Relaxed structures: CuInO2

In CuInO2, every In atom was replaced by Al or Ga. Each began in the structure of CuInO2, and the atoms and the lattice relaxed within its symmetry.

CuGaO2 (R-3m), held on the lattice of CuInO2, relaxed in r2SCAN (VASP):
{"group": "R-3m", "cell": {"a": 3.312, "c": 17.384}, "sites": [["Cu", "3a", 0, 0, 0], ["Ga", "3b", 0, 0, 0.5], ["O", "6c", 0, 0, 0.1104]]}

CuGaO2 (R-3m), held on the lattice of CuInO2, relaxed in PBEsol (VASP):
{"group": "R-3m", "cell": {"a": 3.31, "c": 17.307}, "sites": [["Cu", "3a", 0, 0, 0], ["Ga", "3b", 0, 0, 0.5], ["O", "6c", 0, 0, 0.1099]]}
